Relaxed structures: Ti2NbSb

The outermost plane of Sb on both faces of a (110) film of Ti2NbSb was replaced by P, As or Bi. The film has 16 atoms in its cell. They relaxed, at the in-plane lattice that an earlier step gave it.

A (110) film of Ti2NbSb, about 10 Å thick (on the ordered crystal's own axes), relaxed in PBEsol:
16
Lattice="5.9191 0 0 0 4.875 0 0 0 20.3125" pbc="T T F"
Sb 2.96 0 6.138
Nb 0 0 6.623
Ti 1.412 2.437 6.663
Ti 4.507 2.437 6.663
Ti 1.448 0 8.885
Ti 4.471 0 8.885
Nb 0 2.437 8.982
Sb 2.96 2.437 8.98
Nb 0 0 11.331
Sb 2.96 0 11.332
Ti 1.448 2.437 11.427
Ti 4.471 2.437 11.427
Ti 1.412 0 13.649
Ti 4.507 0 13.649
Nb 0 2.437 13.689
Sb 2.96 2.437 14.174

A (110) film of Ti2NbSb, about 10 Å thick (on the ordered crystal's own axes), relaxed in r2SCAN:
16
Lattice="5.9191 0 0 0 4.875 0 0 0 20.3125" pbc="T T F"
Sb 2.96 0 6.044
Nb 0 0 6.554
Ti 1.419 2.437 6.61
Ti 4.5 2.437 6.61
Ti 1.449 0 8.865
Ti 4.47 0 8.865
Nb 0 2.437 8.959
Sb 2.96 2.437 8.962
Nb 0 0 11.353
Sb 2.96 0 11.351
Ti 1.449 2.437 11.447
Ti 4.47 2.437 11.447
Ti 1.419 0 13.702
Ti 4.5 0 13.702
Nb 0 2.437 13.758
Sb 2.96 2.437 14.269

A (110) film of Ti2NbSb, about 10 Å thick (on the ordered crystal's own axes), with P for the outermost Sb, relaxed in PBEsol:
16
Lattice="5.9191 0 0 0 4.875 0 0 0 21.0379" pbc="T T F"
P 2.96 0 6.922
Nb 0 0 7.022
Ti 1.471 2.437 7.055
Ti 4.448 2.437 7.055
Ti 1.486 0 9.204
Ti 4.434 0 9.204
Nb 0 2.437 9.355
Sb 2.96 2.437 9.398
Sb 2.96 0 11.64
Nb 0 0 11.683
Ti 1.486 2.437 11.834
Ti 4.434 2.437 11.834
Ti 1.471 0 13.983
Ti 4.448 0 13.983
Nb 0 2.437 14.016
P 2.96 2.437 14.116

A (110) film of Ti2NbSb, about 10 Å thick (on the ordered crystal's own axes), with P for the outermost Sb, relaxed in r2SCAN:
16
Lattice="5.9191 0 0 0 4.875 0 0 0 21.0379" pbc="T T F"
P 2.96 0 6.834
Nb 0 0 6.942
Ti 1.471 2.437 7.004
Ti 4.448 2.437 7.004
Ti 1.485 0 9.182
Ti 4.434 0 9.182
Nb 0 2.437 9.332
Sb 2.96 2.437 9.386
Nb 0 0 11.706
Sb 2.96 0 11.652
Ti 1.485 2.437 11.856
Ti 4.434 2.437 11.856
Ti 1.471 0 14.034
Ti 4.448 0 14.034
Nb 0 2.437 14.096
P 2.96 2.437 14.204

A (110) film of Ti2NbSb, about 10 Å thick (on the ordered crystal's own axes), with As for the outermost Sb, relaxed in PBEsol:
16
Lattice="5.9191 0 0 0 4.875 0 0 0 21.0379" pbc="T T F"
As 2.96 0 6.759
Nb 0 0 7.005
Ti 1.448 2.437 7.041
Ti 4.471 2.437 7.041
Ti 1.468 0 9.224
Ti 4.451 0 9.224
Nb 0 2.437 9.348
Sb 2.96 2.437 9.376
Nb 0 0 11.69
Sb 2.96 0 11.662
Ti 1.468 2.437 11.814
Ti 4.451 2.437 11.814
Ti 1.448 0 13.997
Ti 4.471 0 13.997
Nb 0 2.437 14.033
As 2.96 2.437 14.279

A (110) film of Ti2NbSb, about 10 Å thick (on the ordered crystal's own axes), with As for the outermost Sb, relaxed in r2SCAN:
16
Lattice="5.9191 0 0 0 4.875 0 0 0 21.0379" pbc="T T F"
As 2.96 0 6.671
Nb 0 0 6.928
Ti 1.453 2.437 6.987
Ti 4.466 2.437 6.987
Ti 1.465 0 9.206
Ti 4.454 0 9.206
Nb 0 2.437 9.322
Sb 2.96 2.437 9.359
Nb 0 0 11.716
Sb 2.96 0 11.679
Ti 1.465 2.437 11.832
Ti 4.454 2.437 11.832
Ti 1.453 0 14.051
Ti 4.466 0 14.051
Nb 0 2.437 14.11
As 2.96 2.437 14.367

A (110) film of Ti2NbSb, about 10 Å thick (on the ordered crystal's own axes), with Bi for the outermost Sb, relaxed in PBEsol:
16
Lattice="5.9191 0 0 0 4.875 0 0 0 21.0379" pbc="T T F"
Bi 2.96 0 6.332
Nb 0 0 6.998
Ti 1.39 2.437 7.034
Ti 4.529 2.437 7.034
Ti 1.449 0 9.251
Ti 4.47 0 9.251
Nb 0 2.437 9.349
Sb 2.96 2.437 9.333
Nb 0 0 11.689
Sb 2.96 0 11.705
Ti 1.449 2.437 11.787
Ti 4.47 2.437 11.787
Ti 1.39 0 14.004
Ti 4.529 0 14.004
Nb 0 2.437 14.04
Bi 2.96 2.437 14.706

A (110) film of Ti2NbSb, about 10 Å thick (on the ordered crystal's own axes), with Bi for the outermost Sb, relaxed in r2SCAN:
16
Lattice="5.9191 0 0 0 4.875 0 0 0 21.0379" pbc="T T F"
Bi 2.96 0 6.233
Nb 0 0 6.933
Ti 1.398 2.437 6.979
Ti 4.521 2.437 6.979
Ti 1.45 0 9.234
Ti 4.469 0 9.234
Nb 0 2.437 9.325
Sb 2.96 2.437 9.312
Nb 0 0 11.713
Sb 2.96 0 11.726
Ti 1.45 2.437 11.804
Ti 4.469 2.437 11.804
Ti 1.398 0 14.059
Ti 4.521 0 14.059
Nb 0 2.437 14.105
Bi 2.96 2.437 14.805
